Crystal record: Na6SnWO8 (P2)

The starting structure is that of Li3SbO4 (P2/c), with Li replaced by Na and Sb replaced by equal parts of Sn and W in one ordered arrangement.

How was it computed?
PBEsol: plane-wave DFT (our DFT code), gave the structure
PBE0@PBE: hybrid DFT (GPAW), at the PBEsol geometry
PET-MAD-S 1.6: machine-learned potential, relaxed for itself

Computing times, on virtual CPUs of a shared Intel Xeon (Granite Rapids) server
Method | k-points | One run
PBEsol (our DFT code) | 5×4×5 | 2.7 min on 1 CPU
r2SCAN (our DFT code) | 5×4×5 | 1.9 min on 1 CPU
PBE0@PBE (GPAW) | 3×2×3 | not given
PET-MAD-S 1.6 | n/a | under 1 s on 1 CPU
One run is the wall time to compute the 16-atom cell from scratch, at fixed geometry with those k-points, plus any analysis of its bands, orbitals and charges, which differs between methods.

Spin-orbit coupling is left out of the properties listed below, though the crystal holds W.

What does the calculation predict?
Property | Method and value
Band gap (eV) | PBEsol gives 2.65, PBE0@PBE gives 5.23
Formation energy (eV/atom) | PBEsol gives −1.888
Volume per atom (Å³) | PBEsol gives 12.26, PET-MAD-S 1.6 gives 12.08
Bulk modulus (GPa) | PET-MAD-S 1.6 gives 71

In PBEsol the gap is direct; the valence edge is mainly O p; the conduction edge is mainly W d and O p.

What is known of its stability?
At 0 K, PBEsol finds no imaginary vibration at the zone centre.

Where are the atoms?
{"space_group": "P2 (No. 3)", "abc_angstrom": [5.451, 6.601, 5.783], "angles": [90, 109.55, 90], "sites": [["O", "2e", 0.7696, 0.1008, 0.1933], ["O", "2e", 0.7202, 0.6505, 0.2365], ["O", "2e", 0.1956, 0.3232, 0.2194], ["O", "2e", 0.2422, 0.9101, 0.1975], ["Na", "1b", 0, 0.4059, 0.5], ["Na", "1d", 0.5, 0.6362, 0.5], ["Na", "1a", 0, 0.6235, 0], ["Na", "1c", 0.5, 0.3817, 0], ["Na", "1d", 0.5, 0.1219, 0.5], ["Na", "1b", 0, 0.8724, 0.5], ["Sn", "1c", 0.5, 0.8557, 0], ["W", "1a", 0, 0.1336, 0]]}